Relaxed structures: Au

In pure Au, one Au atom in 27 was replaced by Al or Ag. All runs used one cell of 27 atoms, in which the atoms and the lattice relaxed.

Al substituting for Au in Au (Fm-3m), 1 in 27, relaxed in PBEsol (GPAW):
{"group": "Fm-3m", "cell": {"a": 12.295}, "sites": [["Al", "4a", 0, 0, 0], ["Au", "24e", 0, 0, 0.3337], ["Au", "32f", 0.1669, 0.1669, 0.3331], ["Au", "48h", 0, 0.1645, 0.1645]]}

Ag substituting for Au in Au (Fm-3m), 1 in 27, relaxed in PBEsol (GPAW):
{"group": "Fm-3m", "cell": {"a": 12.306}, "sites": [["Ag", "4a", 0, 0, 0], ["Au", "24e", 0, 0, 0.3331], ["Au", "32f", 0.1667, 0.1667, 0.3333], ["Au", "48h", 0, 0.1661, 0.1661]]}
